Relaxed structures: MgO

Biaxial strain was applied to MgO in the (111) plane. Positive strain is tensile. The atoms and the rest of the lattice relaxed, so that the only stress is the imposed one.

MgO (Fm-3m), +1.5% biaxial strain in the (111) plane, relaxed in PBE (Quantum ESPRESSO):
{"group": "R-3m", "cell": {"a": 3.054, "c": 7.335}, "sites": [["Mg", "3a", 0, 0, 0], ["O", "3b", 0, 0, 0.5]]}

MgO (Fm-3m), +1.5% biaxial strain in the (111) plane, relaxed in LAK (VASP):
{"group": "R-3m", "cell": {"a": 3.015, "c": 7.24}, "sites": [["Mg", "3a", 0, 0, 0], ["O", "3b", 0, 0, 0.5]]}

MgO (Fm-3m), +1.5% biaxial strain in the (111) plane, relaxed in LDA (SIESTA):
{"group": "R-3m", "cell": {"a": 3.004, "c": 7.213}, "sites": [["Mg", "3a", 0, 0, 0], ["O", "3b", 0, 0, 0.5]]}

MgO (Fm-3m), +3% biaxial strain in the (111) plane, relaxed in PBE (Quantum ESPRESSO):
{"group": "R-3m", "cell": {"a": 3.1, "c": 7.298}, "sites": [["Mg", "3a", 0, 0, 0], ["O", "3b", 0, 0, 0.5]]}

MgO (Fm-3m), +3% biaxial strain in the (111) plane, relaxed in LAK (VASP):
{"group": "R-3m", "cell": {"a": 3.059, "c": 7.204}, "sites": [["Mg", "3a", 0, 0, 0], ["O", "3b", 0, 0, 0.5]]}

MgO (Fm-3m), +3% biaxial strain in the (111) plane, relaxed in LDA (SIESTA):
{"group": "R-3m", "cell": {"a": 3.049, "c": 7.174}, "sites": [["Mg", "3a", 0, 0, 0], ["O", "3b", 0, 0, 0.5]]}

MgO (Fm-3m), +4.5% biaxial strain in the (111) plane, relaxed in PBEsol (VASP):
{"group": "R-3m", "cell": {"a": 3.111, "c": 7.172}, "sites": [["Mg", "3a", 0, 0, 0], ["O", "3b", 0, 0, 0.5]]}

MgO (Fm-3m), +4.5% biaxial strain in the (111) plane, relaxed in PBE (Quantum ESPRESSO):
{"group": "R-3m", "cell": {"a": 3.145, "c": 7.261}, "sites": [["Mg", "3a", 0, 0, 0], ["O", "3b", 0, 0, 0.5]]}

MgO (Fm-3m), +4.5% biaxial strain in the (111) plane, relaxed in LAK (VASP):
{"group": "R-3m", "cell": {"a": 3.104, "c": 7.168}, "sites": [["Mg", "3a", 0, 0, 0], ["O", "3b", 0, 0, 0.5]]}

MgO (Fm-3m), +4.5% biaxial strain in the (111) plane, relaxed in LDA (SIESTA):
{"group": "R-3m", "cell": {"a": 3.093, "c": 7.136}, "sites": [["Mg", "3a", 0, 0, 0], ["O", "3b", 0, 0, 0.5]]}

MgO (Fm-3m), +4.5% biaxial strain in the (111) plane, other dimensions held, relaxed in PBEsol (VASP):
{"group": "R-3m", "cell": {"a": 3.111, "c": 7.292}, "sites": [["Mg", "3a", 0, 0, 0], ["O", "3b", 0, 0, 0.5]]}

MgO (Fm-3m), +4.5% biaxial strain in the (111) plane, other dimensions held, relaxed in PBE (Quantum ESPRESSO):
{"group": "R-3m", "cell": {"a": 3.145, "c": 7.371}, "sites": [["Mg", "3a", 0, 0, 0], ["O", "3b", 0, 0, 0.5]]}

MgO (Fm-3m), +4.5% biaxial strain in the (111) plane, other dimensions held, relaxed in LAK (VASP):
{"group": "R-3m", "cell": {"a": 3.104, "c": 7.276}, "sites": [["Mg", "3a", 0, 0, 0], ["O", "3b", 0, 0, 0.5]]}

MgO (Fm-3m), +4.5% biaxial strain in the (111) plane, other dimensions held, relaxed in LDA (SIESTA):
{"group": "R-3m", "cell": {"a": 3.093, "c": 7.25}, "sites": [["Mg", "3a", 0, 0, 0], ["O", "3b", 0, 0, 0.5]]}
